Cubic TaMoNiAl from first principles

The starting structure is that of TaAl3 (I4/mmm), with 1/3 of the Al replaced by Mo and 1/3 of the Al replaced by Ni in one ordered arrangement.

Structure relaxed by r2SCAN in our DFT code. Also run on that structure: HLE17 (VASP). Relaxed separately: PBEsol (our DFT code) and the machine-learned potential PET-OMat-S.

Computing times, on virtual CPUs of a shared AMD EPYC server
Method | k-points | One run
r2SCAN (our DFT code) | 11×11×11 | 24 s on 1 CPU
r2SCAN (VASP) | 11×11×11 | not given
PBEsol (our DFT code) | 11×11×11 | 19 s on 1 CPU
HLE17 (VASP) | 11×11×11 | not given
r2SCAN (our DFT code, second run) | 11×11×11 | 16 s on 1 CPU
HISS (our DFT code) | 10×10×10 | 33 s on 6 CPUs
HSE06 (our DFT code) | 10×10×10 | 30 s on 6 CPUs
PET-OMat-S | n/a | under 1 s on 1 CPU
One run is the wall time to compute the 4-atom cell from scratch, at fixed geometry with those k-points, plus any analysis of its bands, orbitals and charges, which differs between methods.

The properties listed below are for a state with no moment on Ni. HLE17 is the meta-GGA TPSS with its exchange raised by a quarter and its correlation halved, for band gaps. The density of states is a broadened average over interpolated bands, and can be 20% or more from the value at the Fermi level itself. A review of the runs doubts the density of states from r2SCAN (our DFT code), PBEsol (our DFT code), HLE17 (VASP) and r2SCAN (our DFT code, second run), as the average over energy may be far from the value at the Fermi level itself, and can even change the other way.

Cubic, F-43m (No. 216), with a = 6.166 Å
Al 4b (0, 0, 1/2)
Ni 4d (1/4, 1/4, 3/4)
Mo 4c (1/4, 1/4, 1/4)
Ta 4a (0, 0, 0)

Property | r2SCAN | PBEsol | PET-OMat-S | HLE17
Formation energy (eV/atom) | −0.178 | −0.146 | −0.153 | n/a
Bulk modulus (GPa) | n/a | 199 | 184 | n/a
Density of states within 0.4 eV of E_F (states/eV per atom) | 0.57 | 0.68 | n/a | 0.66
Shear modulus (GPa) | n/a | 73 | 70 | n/a

The hybrid HISS in our DFT code disagrees on the density of states within 0.4 eV of E_F, giving 0.12 states/eV per atom. The hybrid HSE06 in our DFT code disagrees on the density of states within 0.4 eV of E_F, giving 0.20 states/eV per atom.

At 0 K, PBEsol finds no imaginary vibration at the zone centre.